Relaxed structures: SiC

Biaxial strain was applied to SiC in the (0001) plane. Positive strain is tensile. The atoms and the rest of the lattice relaxed, so that the only stress is the imposed one.

SiC (P63mc), +0.5% biaxial strain in the (0001) plane, relaxed in PBE (VASP):
{"group": "P6_3mc", "cell": {"a": 3.11, "c": 15.171}, "sites": [["C", "2a", 0, 0, 0.3743], ["C", "2b", "1/3", "2/3", 0.0414], ["C", "2b", "1/3", "2/3", 0.7079], ["Si", "2a", 0, 0, 0.4998], ["Si", "2b", "1/3", "2/3", 0.1666], ["Si", "2b", "1/3", "2/3", 0.8331]]}

SiC (P63mc), +1% biaxial strain in the (0001) plane, relaxed in PBE (VASP):
{"group": "P6_3mc", "cell": {"a": 3.126, "c": 15.157}, "sites": [["C", "2a", 0, 0, 0.3742], ["C", "2b", "1/3", "2/3", 0.0413], ["C", "2b", "1/3", "2/3", 0.7078], ["Si", "2a", 0, 0, 0.4999], ["Si", "2b", "1/3", "2/3", 0.1667], ["Si", "2b", "1/3", "2/3", 0.8332]]}

SiC (P63mc), +1.5% biaxial strain in the (0001) plane, relaxed in PBE (VASP):
{"group": "P6_3mc", "cell": {"a": 3.141, "c": 15.144}, "sites": [["C", "2a", 0, 0, 0.3741], ["C", "2b", "1/3", "2/3", 0.0413], ["C", "2b", "1/3", "2/3", 0.7077], ["Si", "2a", 0, 0, 0.5], ["Si", "2b", "1/3", "2/3", 0.1668], ["Si", "2b", "1/3", "2/3", 0.8333]]}

SiC (P63mc), +1.5% biaxial strain in the (0001) plane, other dimensions held, relaxed in PBE (VASP):
{"group": "P6_3mc", "cell": {"a": 3.141, "c": 15.185}, "sites": [["C", "2a", 0, 0, 0.3741], ["C", "2b", "1/3", "2/3", 0.0413], ["C", "2b", "1/3", "2/3", 0.7078], ["Si", "2a", 0, 0, 0.4999], ["Si", "2b", "1/3", "2/3", 0.1667], ["Si", "2b", "1/3", "2/3", 0.8332]]}
